Relaxed structures: Ga3P2As

The P and As atoms of Ga3P2As were arranged in different patterns on the sites that they share. All patterns used one cell of 12 atoms with 6 of these sites, and the atoms and the lattice relaxed.

Ga3P2As (Cm), Imm2 order, relaxed in PBEsol (VASP):
{"group": "Cm", "cell": {"a": 6.747, "b": 11.684, "c": 3.894, "beta": 125.25}, "sites": [["As", "2a", 0.2509, 0, 0.7508], ["Ga", "2a", 0.4879, 0.5, 0.9878], ["Ga", "4b", 0.006, 0.3287, 0.0061], ["P", "4b", 0.2496, 0.3325, 0.7496]]}

Ga3P2As (Cc), relaxed in PBEsol (VASP):
{"group": "Cc", "cell": {"a": 6.746, "b": 11.686, "c": 6.745, "beta": 109.45}, "sites": [["As", "4a", 0.2079, 0.0843, 0.8752], ["Ga", "4a", 0.0769, 0.0885, 0.4932], ["Ga", "4a", 0.0797, 0.2548, 0.0026], ["Ga", "4a", 0.0916, 0.4171, 0.5036], ["P", "4a", 0.2075, 0.417, 0.8748], ["P", "4a", 0.208, 0.252, 0.3745]]}

Ga3P2As (Cm), Cm order, relaxed in PBEsol (VASP):
{"group": "Cm", "cell": {"a": 6.746, "b": 11.686, "c": 6.748, "beta": 109.46}, "sites": [["As", "4b", 0.2075, 0.1672, 0.1254], ["Ga", "2a", 0.3322, 0.5, 0.499], ["Ga", "2a", 0.3384, 0, 0.9956], ["Ga", "4b", 0.3268, 0.3382, 0.9946], ["Ga", "4b", 0.3349, 0.1669, 0.5085], ["P", "2a", 0.2071, 0, 0.6252], ["P", "2a", 0.2073, 0.5, 0.1258], ["P", "4b", 0.2073, 0.3346, 0.6249]]}
